Relaxed structures: CoF2

In CoF2, every Co atom was replaced by Mg, Ni, Zn or Pd. Each began in the structure of CoF2, and the atoms and the lattice relaxed within its symmetry.

PdF2 (P42/mnm), held on the lattice of CoF2, relaxed in PBEsol (VASP):
{"group": "P4_2/mnm", "cell": {"a": 4.639, "c": 3.156}, "sites": [["F", "4g", 0.2008, 0.2008, 0.5], ["Pd", "2a", 0, 0, 0]]}
